Sn4C2AsSe (P-6m2)

Sn4C2AsSe was modelled from Hf4C2AsSe (P-6m2) by replacing Hf by Sn.

The geometry is from r2SCAN (VASP, 520 eV cutoff) under symmetry constraints. Values from PBEsol (VASP) and the machine-learned potential PET-MAD-S 1.6 follow a separate relaxation.

Computing times, on virtual CPUs of a shared Intel Xeon server
Method | k-points | One run
r2SCAN (VASP) | 14×14×4 | not given
r2SCAN (GPAW) | 14×14×4 | 2.1 min on 8 CPUs
PBEsol (VASP) | 14×14×4 | not given
PET-MAD-S 1.6 | n/a | under 1 s on 1 CPU
One run is the wall time to compute the 8-atom cell from scratch, at fixed geometry with those k-points, plus any analysis of its bands, orbitals and charges, which differs between methods.

The formation energy's elemental references include diamond-cubic C. The density of states is a broadened average over interpolated bands, and can be 20% or more from the value at the Fermi level itself.

data_Sn4C2AsSe
_symmetry_space_group_name_H-M 'P-6m2'
_symmetry_Int_Tables_number 187
_cell_length_a 3.674
_cell_length_b 3.674
_cell_length_c 12.875
_cell_angle_alpha 90
_cell_angle_beta 90
_cell_angle_gamma 120
loop_
_atom_site_label
_atom_site_fract_x
_atom_site_fract_y
_atom_site_fract_z
C1 0.3333 0.6667 0.2536
As1 0.6667 0.3333 0
Se1 0 0 0.5
Sn1 0.6667 0.3333 0.3445
Sn2 0 0 0.1426

Property | r2SCAN | PBEsol | PET-MAD-S 1.6
Formation energy (eV/atom) | 0.628 | 0.562 | 0.679
Volume per atom (Å³) | 18.81 | 18.46 | 18.66
Bulk modulus (GPa) | n/a | n/a | 86
Density of states at E_F (states/eV per atom) | 0.21 | 0.26 | n/a

It has no band gap in r2SCAN.

At 0 K, PET-MAD-S 1.6 finds no imaginary vibration in a supercell of 32 atoms. In r2SCAN it is unstable against its elements.